Crystal record: Ga5N2AsSb2 (R3m)

Ga5N2AsSb2 was modelled from In5P2AsSb2 (R3m; itself made from InP by substitution) by replacing P by N, then replacing In by Ga.

The geometry is from PBEsol (our DFT code, 420 eV cutoff) under symmetry constraints. Values from the machine-learned potential PET-OMat-S, r2SCAN (our DFT code) and the hybrid HISS (our DFT code) follow a separate relaxation.

Computing times, on virtual CPUs of a shared AMD EPYC server
Method | k-points | One run
PBEsol (our DFT code) | 10×10×10 | 2.8 min on 1 CPU
v2-sregTM (VASP) | 10×10×10 | not given
r2SCAN (our DFT code) | 10×10×10 | 2.5 min on 1 CPU
HISS (our DFT code) | 10×10×10 | 1.8 min on 16 CPUs
HSE06 (our DFT code) | 10×10×10 | 2.3 min on 16 CPUs
PET-OMat-S | n/a | 2.4 s on 1 CPU
One run is the wall time to compute the 10-atom cell from scratch, at fixed geometry with those k-points, plus any analysis of its bands, orbitals and charges, which differs between methods.

HISS tends to make a metal's bands too wide and its moments too large, so a GGA is often nearer to measurement. HISS is a doubly range-separated hybrid on PBE, with exact exchange only at middle range. The density of states is a broadened average over interpolated bands, and can be 20% or more from the value at the Fermi level itself.

Property | PBEsol | PET-OMat-S | r2SCAN | HISS
Formation energy (eV/atom) | 0.094 | 0.092 | 0.046 | n/a
Volume per atom (Å³) | 19.97 | 20.77 | 20.17 | 19.72
Bulk modulus (GPa) | 69 | 58 | n/a | n/a
Density of states at E_F (states/eV per atom) | 0.17 | n/a | 0.14 | 0.10
Shear modulus (GPa) | 20 | 15 | n/a | n/a
Debye temperature from elasticity (K) | 229 | 200 | n/a | n/a
Highest phonon at Γ (cm⁻¹) | 609 | 572 | 619 | n/a

It has no band gap in PBEsol. It has none in HISS or HSE06 either.

At 0 K, PBEsol finds no imaginary vibration at the zone centre, though r2SCAN finds almost no stiffness against one strain. In PBEsol it is unstable against its elements.

The crystal is trigonal (R3m). Its primitive cell in POSCAR format:
Ga5N2AsSb2
1.0
-3.7939 0 0
1.8969 -3.2856 0
1.8969 1.0952 16.0173
N As Ga Sb
2 1 5 2
Direct
0.4853 0.7426 0.2279
0.7171 0.3585 0.0756
0.1004 0.5502 0.6506
0.0327 0.0164 0.0491
0.2012 0.6006 0.8017
0.3952 0.1976 0.5927
0.5644 0.7822 0.3466
0.7976 0.3988 0.1964
0.9201 0.9601 0.8802
0.2861 0.143 0.4291